Mn3IrGe (P212121)

The starting structure is Materials Project mp-22492.

VASP relaxed the atoms and the lattice in PBE, with PBE PAW potentials (Mn_pv, Ge_d, Ir), a 520 eV cutoff, Gaussian smearing of 0.1 eV and 4×4×4 k-points along the computed cell's own vectors. The spins are collinear and spin–orbit coupling is left out, so no moment has an orbital part. An atom's moment is the part within a sphere round it, so the atoms' moments needn't add up to the cell's. In a test, such moments on V to Ni lay typically 0.2 to 0.4 μB from measured ordered moments. In a test, a search of spin orders like the one below ended with antiparallel spins for three in four known antiferromagnets, and with parallel ones for seven in eight ferromagnets.

Computing times, on virtual CPUs of a shared Intel Xeon server
Method | k-points | Work | Runs | Total CPU time
PBE (VASP) | 4×4×4 | 1 cell of 20 atoms, relaxed | 21 | 20 h
A total includes any relaxation, mostly from another method's geometry, and further runs for band edges, spin states, other properties or references, whose cells and meshes can differ.

The PBE formation energy is against the pure elements, each relaxed by the same method, and has no fitted corrections. In a test on known compounds, such values lay typically 0.05 eV per atom from measured enthalpies, and over 0.18 in one case of ten. It doesn't show whether the crystal is stable against other compounds.

Net spin moment of the 20-atom cell: PBE gives 0.00 μB
Formation energy: PBE gives −0.113 eV/atom
Volume: PBE gives 14.13 Å³ per atom

In PBE the state given has antiparallel spins that cancel, and no gap or one of under 0.1 eV. Its spins started with sizes of 4 μB on Mn. The crystal was first relaxed from a start with parallel spins, and two other patterns of signs were then tried at that geometry. The lower lay 142 meV per atom of Mn below the first state, so it was relaxed in its turn and is the one given. The first had parallel spins, with a net moment of 39.91 μB for this cell. An order that wasn't tried may lie lower. The relaxation kept the symmetry of the atoms and their starting spins. Any distortions of under 0.02 Å were then averaged out. The crystal started in the space group P213 and ended in P212121. That change may belong to this one state at 0 K, and need not be seen in a sample.

The crystal is orthorhombic (P212121). Its 20-atom cell in fractional coordinates:
a, b, c = 6.563, 6.522, 6.603 Å; α, β, γ = 90°, 90°, 90°
Mn 0.105 0.1998 0.4598
Mn 0.4564 0.1139 0.1999
Mn 0.2099 0.4488 0.1314
Mn 0.2901 0.5512 0.6314
Mn 0.9564 0.3861 0.8001
Mn 0.7901 0.9488 0.3686
Mn 0.0436 0.8861 0.6999
Mn 0.5436 0.6139 0.3001
Mn 0.7099 0.0512 0.8686
Mn 0.605 0.3002 0.5402
Mn 0.895 0.6998 0.0402
Mn 0.395 0.8002 0.9598
Ge 0.9433 0.5587 0.4413
Ge 0.5567 0.4413 0.9413
Ge 0.4433 0.9413 0.5587
Ge 0.0567 0.0587 0.0587
Ir 0.3072 0.1876 0.81
Ir 0.1928 0.8124 0.31
Ir 0.8072 0.3124 0.19
Ir 0.6928 0.6876 0.69

Spin moments in μB, in the same order of atoms:
PBE: 3.19 3.20 −3.16 3.16 −3.20 −3.16 −3.20 3.20 3.16 −3.19 3.19 −3.19 −0.02 0.02 0.02 −0.02 −0.04 0.04 0.04 −0.04